Crystal record: In2Ga2S2TeSe (P31m)

In2Ga2S2TeSe was built from InGaSSe (P-6m2; itself made from InSe by substitution) by replacing 50% of the Se by Te in an ordered pattern.

PBE+D3(BJ): plane-wave DFT (VASP), gave the structure
HSE06: hybrid DFT (VASP), at the PBE+D3(BJ) geometry

Computing times, on virtual CPUs of a shared server
Method | k-points | One run
PBE+D3(BJ) (VASP) | 4×4×1 | 5.5 min on 2 CPUs
r2SCAN (VASP) | 4×4×1 | 8.2 min on 4 CPUs
HSE06 (VASP) | 2×2×1 | 15 min on 4 CPUs
One run is the wall time to compute the 24-atom cell from scratch, at fixed geometry with those k-points, plus any analysis of its bands, orbitals and charges, which differs between methods.

Spin-orbit coupling is left out of the properties listed below, though the crystal holds Te. The formation energy's elemental references include the S8 molecule.

Band gap (eV): PBE+D3(BJ) gives 0.02, HSE06 gives 0.73
Formation energy (eV/atom): PBE+D3(BJ) gives −0.452
Volume per atom (Å³): PBE+D3(BJ) gives 26.74

The PBE+D3(BJ) gap is so narrow that the bands may be crossed or inverted.

At 0 K, the machine-learned potential PET-OMat-S+D3(BJ) finds no imaginary vibration at the zone centre.

{"space_group": "P31m (No. 157)", "abc_angstrom": [6.712, 6.712, 16.445], "angles": [90, 90, 120], "sites": [["S", "3c", 0, 0.3325, 0.1307], ["S", "3c", 0, 0.3343, 0.8659], ["Ga", "2b", 0.3333, 0.6667, 0.0728], ["Ga", "1a", 0, 0, 0.0731], ["Ga", "2b", 0.3333, 0.6667, 0.9233], ["Ga", "1a", 0, 0, 0.9236], ["Te", "2b", 0.3333, 0.6667, 0.3187], ["Se", "1a", 0, 0, 0.3356], ["Se", "2b", 0.3333, 0.6667, 0.672], ["Te", "1a", 0, 0, 0.6851], ["In", "3c", 0, 0.6695, 0.419], ["In", "3c", 0, 0.6603, 0.5874]]}